Relaxed structures: MoPd2

In MoPd2, one Pd atom in 18 was replaced by Cu or In. All runs used one cell of 27 atoms, in which the atoms and the lattice relaxed.

MoPd2 (I4/mmm), relaxed in HISS:
{"group": "I4/mmm", "cell": {"a": 2.718, "c": 11.932}, "sites": [["Mo", "2a", 0, 0, 0], ["Pd", "4e", 0, 0, 0.3379]]}

Cu substituting for Pd in MoPd2 (I4/mmm), 1 in 18, relaxed in r2SCAN:
{"group": "I4mm", "cell": {"a": 8.197, "c": 11.918}, "sites": [["Cu", "2a", 0, 0, 0.0002], ["Mo", "2a", 0, 0, 0.6673], ["Mo", "8c", 0.1656, 0.1656, 0.1667], ["Mo", "8d", 0, 0.3343, 0.6663], ["Pd", "2a", 0, 0, 0.3308], ["Pd", "8c", 0.1664, 0.1664, 0.8299], ["Pd", "8c", 0.1668, 0.1668, 0.5043], ["Pd", "8d", 0, 0.329, 0.0034], ["Pd", "8d", 0, 0.3337, 0.3298]]}

Cu substituting for Pd in MoPd2 (I4/mmm), 1 in 18, relaxed in PBEsol:
{"group": "I4mm", "cell": {"a": 8.152, "c": 11.809}, "sites": [["Cu", "2a", 0, 0, 0.0002], ["Mo", "2a", 0, 0, 0.6673], ["Mo", "8c", 0.1656, 0.1656, 0.1667], ["Mo", "8d", 0, 0.3341, 0.6664], ["Pd", "2a", 0, 0, 0.3308], ["Pd", "8c", 0.1665, 0.1665, 0.83], ["Pd", "8c", 0.1668, 0.1668, 0.5041], ["Pd", "8d", 0, 0.3296, 0.0033], ["Pd", "8d", 0, 0.3337, 0.3299]]}

Cu substituting for Pd in MoPd2 (I4/mmm), 1 in 18, relaxed in HSE06:
{"group": "I4mm", "cell": {"a": 8.166, "c": 11.907}, "sites": [["Cu", "2a", 0, 0, 0.9991], ["Mo", "2a", 0, 0, 0.6674], ["Mo", "8c", 0.1659, 0.1659, 0.1673], ["Mo", "8d", 0, 0.3345, 0.6661], ["Pd", "2a", 0, 0, 0.3306], ["Pd", "8c", 0.1666, 0.1666, 0.829], ["Pd", "8c", 0.1668, 0.1668, 0.505], ["Pd", "8d", 0, 0.3289, 0.004], ["Pd", "8d", 0, 0.3339, 0.3294]]}

Cu substituting for Pd in MoPd2 (I4/mmm), 1 in 18, relaxed in HISS:
{"group": "I4mm", "cell": {"a": 8.139, "c": 11.915}, "sites": [["Cu", "2a", 0, 0, 0.9989], ["Mo", "2a", 0, 0, 0.6677], ["Mo", "8c", 0.1658, 0.1658, 0.1675], ["Mo", "8d", 0, 0.3346, 0.6658], ["Pd", "2a", 0, 0, 0.3308], ["Pd", "8c", 0.1666, 0.1666, 0.8291], ["Pd", "8c", 0.1668, 0.1668, 0.505], ["Pd", "8d", 0, 0.3286, 0.0039], ["Pd", "8d", 0, 0.3339, 0.3294]]}

In substituting for Pd in MoPd2 (I4/mmm), 1 in 18, relaxed in r2SCAN:
{"group": "I4mm", "cell": {"a": 8.233, "c": 12.048}, "sites": [["In", "2a", 0, 0, 0.9883], ["Mo", "2a", 0, 0, 0.6668], ["Mo", "8c", 0.168, 0.168, 0.1704], ["Mo", "8d", 0, 0.3347, 0.6665], ["Pd", "2a", 0, 0, 0.3317], ["Pd", "8c", 0.1668, 0.1668, 0.5054], ["Pd", "8c", 0.1688, 0.1688, 0.8267], ["Pd", "8d", 0, 0.3332, 0.0044], ["Pd", "8d", 0, 0.3342, 0.33]]}

In substituting for Pd in MoPd2 (I4/mmm), 1 in 18, relaxed in PBEsol:
{"group": "I4mm", "cell": {"a": 8.192, "c": 11.922}, "sites": [["In", "2a", 0, 0, 0.989], ["Mo", "2a", 0, 0, 0.6667], ["Mo", "8c", 0.1682, 0.1682, 0.1703], ["Mo", "8d", 0, 0.3344, 0.6666], ["Pd", "2a", 0, 0, 0.3315], ["Pd", "8c", 0.1668, 0.1668, 0.5051], ["Pd", "8c", 0.1689, 0.1689, 0.8269], ["Pd", "8d", 0, 0.3335, 0.0043], ["Pd", "8d", 0, 0.3342, 0.33]]}

In substituting for Pd in MoPd2 (I4/mmm), 1 in 18, relaxed in HSE06:
{"group": "I4mm", "cell": {"a": 8.2, "c": 12.033}, "sites": [["In", "2a", 0, 0, 0.9882], ["Mo", "2a", 0, 0, 0.6667], ["Mo", "8c", 0.1682, 0.1682, 0.1707], ["Mo", "8d", 0, 0.335, 0.6663], ["Pd", "2a", 0, 0, 0.3313], ["Pd", "8c", 0.1667, 0.1667, 0.5061], ["Pd", "8c", 0.1686, 0.1686, 0.8261], ["Pd", "8d", 0, 0.3327, 0.0048], ["Pd", "8d", 0, 0.3342, 0.3294]]}

In substituting for Pd in MoPd2 (I4/mmm), 1 in 18, relaxed in HISS:
{"group": "I4mm", "cell": {"a": 8.173, "c": 12.037}, "sites": [["In", "2a", 0, 0, 0.988], ["Mo", "2a", 0, 0, 0.667], ["Mo", "8c", 0.1679, 0.1679, 0.1707], ["Mo", "8d", 0, 0.3352, 0.6662], ["Pd", "2a", 0, 0, 0.3316], ["Pd", "8c", 0.1666, 0.1666, 0.5061], ["Pd", "8c", 0.1685, 0.1685, 0.8263], ["Pd", "8d", 0, 0.3323, 0.0046], ["Pd", "8d", 0, 0.3342, 0.3295]]}
